Relaxed structures: As

The crystal structure of As was changed from Pm-3m to Im-3m or P21/m. The composition was held, and the atoms and the lattice relaxed within each structure's symmetry.

As (Im-3m), unstable to distortion according to a learned potential, relaxed in PBE+D3(BJ) (VASP):
{"group": "Im-3m", "cell": {"a": 3.312}, "sites": [["As", "2a", 0, 0, 0]]}

As (C2/m), unstable to distortion according to a learned potential, relaxed in PBE+D3(BJ) (VASP):
{"group": "C2/m", "cell": {"a": 3.805, "b": 3.796, "c": 2.697, "beta": 90.86}, "sites": [["As", "2d", 0, 0.5, 0.5]]}
